Relaxed structures: NiCuSe2S2

In NiCuSe2S2, every Cu atom was replaced by Li or Ag. Each began in the structure of NiCuSe2S2, and the atoms and the lattice relaxed within its symmetry.

NiLiSe2S2 (P2/m), held on the lattice of NiCuSe2S2, relaxed in PBEsol (VASP):
{"group": "P2/m", "cell": {"a": 4.795, "b": 3.64, "c": 5.739, "beta": 90.51}, "sites": [["Li", "1a", 0, 0, 0], ["Ni", "1h", 0.5, 0.5, 0.5], ["S", "2n", 0.3416, 0.5, 0.1216], ["Se", "2m", 0.2063, 0, 0.61]]}
